Relaxed structures: WMoRh2

In WMoRh2, every Rh atom was replaced by Ru or Pt. Each began in the structure of WMoRh2, and the atoms and the lattice relaxed within its symmetry.

WMoRh2 (P4/mmm), relaxed in SCAN (VASP):
{"group": "P4/mmm", "cell": {"a": 2.712, "c": 7.773}, "sites": [["Mo", "1b", 0, 0, 0.5], ["Rh", "2h", 0.5, 0.5, 0.2474], ["W", "1a", 0, 0, 0]]}

WMoRh2 (P4/mmm), relaxed in HSE06 (our DFT code):
{"group": "P4/mmm", "cell": {"a": 2.718, "c": 7.767}, "sites": [["Mo", "1b", 0, 0, 0.5], ["Rh", "2h", 0.5, 0.5, 0.2493], ["W", "1a", 0, 0, 0]]}

WMoRu2 (P4/mmm), relaxed in SCAN (VASP):
{"group": "P4/mmm", "cell": {"a": 2.747, "c": 7.589}, "sites": [["Mo", "1b", 0, 0, 0.5], ["Ru", "2h", 0.5, 0.5, 0.2482], ["W", "1a", 0, 0, 0]]}

WMoRu2 (P4/mmm), relaxed in HSE06 (our DFT code):
{"group": "P4/mmm", "cell": {"a": 2.767, "c": 7.534}, "sites": [["Mo", "1b", 0, 0, 0.5], ["Ru", "2h", 0.5, 0.5, 0.2492], ["W", "1a", 0, 0, 0]]}

WMoPt2 (P4/mmm), relaxed in LDA (VASP):
{"group": "P4/mmm", "cell": {"a": 2.694, "c": 8.155}, "sites": [["Mo", "1b", 0, 0, 0.5], ["Pt", "2h", 0.5, 0.5, 0.2488], ["W", "1a", 0, 0, 0]]}

WMoPt2 (P4/mmm), relaxed in SCAN (VASP):
{"group": "P4/mmm", "cell": {"a": 2.683, "c": 8.191}, "sites": [["Mo", "1b", 0, 0, 0.5], ["Pt", "2h", 0.5, 0.5, 0.2472], ["W", "1a", 0, 0, 0]]}

WMoPt2 (P4/mmm), relaxed in HSE06 (our DFT code):
{"group": "P4/mmm", "cell": {"a": 2.693, "c": 8.302}, "sites": [["Mo", "1b", 0, 0, 0.5], ["Pt", "2h", 0.5, 0.5, 0.2482], ["W", "1a", 0, 0, 0]]}

WMoPt2 (P4/mmm), held on the lattice of WMoRh2, relaxed in r2SCAN (our DFT code):
{"group": "P4/mmm", "cell": {"a": 2.731, "c": 7.806}, "sites": [["Mo", "1b", 0, 0, 0.5], ["Pt", "2h", 0.5, 0.5, 0.2486], ["W", "1a", 0, 0, 0]]}

WMoPt2 (P4/mmm), held on the lattice of WMoRh2, relaxed in SCAN (VASP):
{"group": "P4/mmm", "cell": {"a": 2.712, "c": 7.773}, "sites": [["Mo", "1b", 0, 0, 0.5], ["Pt", "2h", 0.5, 0.5, 0.2474], ["W", "1a", 0, 0, 0]]}

WMoPt2 (P4/mmm), held on the lattice of WMoRh2, relaxed in HSE06 (our DFT code):
{"group": "P4/mmm", "cell": {"a": 2.719, "c": 7.767}, "sites": [["Mo", "1b", 0, 0, 0.5], ["Pt", "2h", 0.5, 0.5, 0.2486], ["W", "1a", 0, 0, 0]]}
